Relaxed structures: LaLuN2

In LaLuN2, every Lu atom was replaced by Sc or Y. Each began in the structure of LaLuN2, and the atoms and the lattice relaxed within its symmetry.

LaScN2 (P4/mmm), unstable to distortion according to a learned potential, relaxed in LDA (VASP):
{"group": "P4/mmm", "cell": {"a": 3.464, "c": 4.889}, "sites": [["La", "1a", 0, 0, 0], ["N", "1b", 0, 0, 0.5], ["N", "1c", 0.5, 0.5, 0], ["Sc", "1d", 0.5, 0.5, 0.5]]}

LaScN2 (P4/mmm), held on the lattice of LaLuN2, relaxed in LDA (VASP):
{"group": "P4/mmm", "cell": {"a": 3.515, "c": 4.975}, "sites": [["La", "1a", 0, 0, 0], ["N", "1b", 0, 0, 0.5], ["N", "1c", 0.5, 0.5, 0], ["Sc", "1d", 0.5, 0.5, 0.5]]}
